Relaxed structures: In2GaP3

Biaxial strain was applied to In2GaP3 in the (001) plane. Positive strain is tensile. Indices refer to the conventional cell of the ordered crystal (I-4m2). The atoms and the rest of the lattice relaxed, so that the only stress is the imposed one.

In2GaP3 (I-4m2), relaxed in PBEsol+D3 (GPAW):
{"group": "I-4m2", "cell": {"a": 4.031, "c": 17.171}, "sites": [["Ga", "2b", 0, 0, 0.5], ["In", "4e", 0, 0, 0.1629], ["P", "2d", 0, 0.5, 0.75], ["P", "4f", 0, 0.5, 0.0754]]}

In2GaP3 (I-4m2), -1% biaxial strain in the (001) plane, relaxed in PBEsol (VASP):
{"group": "I-4m2", "cell": {"a": 4.005, "c": 17.436}, "sites": [["Ga", "2b", 0, 0, 0.5], ["In", "4e", 0, 0, 0.1626], ["P", "2d", 0, 0.5, 0.75], ["P", "4f", 0, 0.5, 0.0744]]}

In2GaP3 (I-4m2), -1% biaxial strain in the (001) plane, relaxed in r2SCAN (VASP):
{"group": "I-4m2", "cell": {"a": 4.018, "c": 17.518}, "sites": [["Ga", "2b", 0, 0, 0.5], ["In", "4e", 0, 0, 0.1625], ["P", "2d", 0, 0.5, 0.75], ["P", "4f", 0, 0.5, 0.0743]]}

In2GaP3 (I-4m2), -2% biaxial strain in the (001) plane, relaxed in PBEsol (VASP):
{"group": "I-4m2", "cell": {"a": 3.965, "c": 17.61}, "sites": [["Ga", "2b", 0, 0, 0.5], ["In", "4e", 0, 0, 0.1626], ["P", "2d", 0, 0.5, 0.75], ["P", "4f", 0, 0.5, 0.0744]]}

In2GaP3 (I-4m2), -2% biaxial strain in the (001) plane, relaxed in r2SCAN (VASP):
{"group": "I-4m2", "cell": {"a": 3.978, "c": 17.685}, "sites": [["Ga", "2b", 0, 0, 0.5], ["In", "4e", 0, 0, 0.1625], ["P", "2d", 0, 0.5, 0.75], ["P", "4f", 0, 0.5, 0.0743]]}

In2GaP3 (I-4m2), -3% biaxial strain in the (001) plane, relaxed in PBEsol (VASP):
{"group": "I-4m2", "cell": {"a": 3.924, "c": 17.782}, "sites": [["Ga", "2b", 0, 0, 0.5], ["In", "4e", 0, 0, 0.1626], ["P", "2d", 0, 0.5, 0.75], ["P", "4f", 0, 0.5, 0.0743]]}

In2GaP3 (I-4m2), -3% biaxial strain in the (001) plane, relaxed in PBEsol+D3 (GPAW):
{"group": "I-4m2", "cell": {"a": 3.91, "c": 17.727}, "sites": [["Ga", "2b", 0, 0, 0.5], ["In", "4e", 0, 0, 0.163], ["P", "2d", 0, 0.5, 0.75], ["P", "4f", 0, 0.5, 0.0754]]}

In2GaP3 (I-4m2), -3% biaxial strain in the (001) plane, relaxed in r2SCAN (VASP):
{"group": "I-4m2", "cell": {"a": 3.937, "c": 17.85}, "sites": [["Ga", "2b", 0, 0, 0.5], ["In", "4e", 0, 0, 0.1625], ["P", "2d", 0, 0.5, 0.75], ["P", "4f", 0, 0.5, 0.0743]]}

In2GaP3 (I-4m2), -3% biaxial strain in the (001) plane, relaxed in PBE (CP2K):
{"group": "I-4m2", "cell": {"a": 3.986, "c": 18.037}, "sites": [["Ga", "2b", 0, 0, 0.5], ["In", "4e", 0, 0, 0.1626], ["P", "2d", 0, 0.5, 0.75], ["P", "4f", 0, 0.5, 0.0744]]}

In2GaP3 (I-4m2), -3% biaxial strain in the (001) plane, other dimensions held, relaxed in PBEsol (VASP):
{"group": "I-4m2", "cell": {"a": 3.924, "c": 17.258}, "sites": [["Ga", "2b", 0, 0, 0.5], ["In", "4e", 0, 0, 0.1624], ["P", "2d", 0, 0.5, 0.75], ["P", "4f", 0, 0.5, 0.0741]]}

In2GaP3 (I-4m2), -3% biaxial strain in the (001) plane, other dimensions held, relaxed in r2SCAN (VASP):
{"group": "I-4m2", "cell": {"a": 3.937, "c": 17.347}, "sites": [["Ga", "2b", 0, 0, 0.5], ["In", "4e", 0, 0, 0.1624], ["P", "2d", 0, 0.5, 0.75], ["P", "4f", 0, 0.5, 0.0741]]}
